Orthorhombic Ag2In2SeTe3 from first principles

Ag2In2SeTe3 was derived from Ag2In2SeTe3 (C2; itself made from AgInTe2 by substitution) by rearranging the Ag and In atoms into a pattern of space group Amm2.

Method
The geometry is from PBEsol (VASP, 450 eV cutoff) under symmetry constraints. Values from the machine-learned potential PET-MAD-S 1.6 follow a separate relaxation.

Computing times, on virtual CPUs of a shared server
Method | k-points | One run
PBEsol (VASP) | 4×4×3 | 3.1 min on 4 CPUs
r2SCAN+rVV10 (VASP) | 4×4×3 | 5.7 min on 8 CPUs
HSEsol (VASP) | 2×2×2 | 4.5 min on 16 CPUs
PET-MAD-S 1.6 | n/a | under 1 s on 1 CPU
One run is the wall time to compute the 16-atom cell from scratch, at fixed geometry with those k-points, plus any analysis of its bands, orbitals and charges, which differs between methods.

Properties
Formation energy (eV/atom): PBEsol gives −0.197, PET-MAD-S 1.6 gives −0.347
Volume per atom (Å³): PBEsol gives 31.65, PET-MAD-S 1.6 gives 32.64
Bulk modulus (GPa): PET-MAD-S 1.6 gives 38

It has no band gap in PBEsol.

Stability
At 0 K, PET-MAD-S 1.6 finds no imaginary vibration in a supercell of 64 atoms. In PBEsol another ordering, of space group P1, lies 55 meV/atom lower.

Structure
The crystal is orthorhombic (Amm2). Its primitive cell in POSCAR format:
Ag2In2SeTe3
1.0
-3.1602 -7.0341 0.0417
3.1602 -4.228 -5.6217
6.3755 -2.8305 5.7128
Se Ag In Te
2 4 4 6
Direct
0.6853 0.3107 0.3127
0.1848 0.8102 0.8127
0.579 0.2044 0.5579
0.0521 0.1749 0.8127
0.579 0.2044 0.0675
0.5495 0.6776 0.8127
0.0539 0.6794 0.0421
0.5945 0.6686 0.3127
0.0539 0.6794 0.5834
0.0432 0.2199 0.3127
0.2039 0.2957 0.0534
0.6703 0.8293 0.5721
0.6703 0.8293 0.0534
0.2039 0.2957 0.5721
0.685 0.3104 0.8127
0.188 0.8134 0.3127

In has 1 Se at 2.62 to 2.64 and 3 Te at 2.80 to 2.97 Å; Ag has 1 Se at 2.58 to 2.66 and 3 Te at 2.66 to 2.77 Å.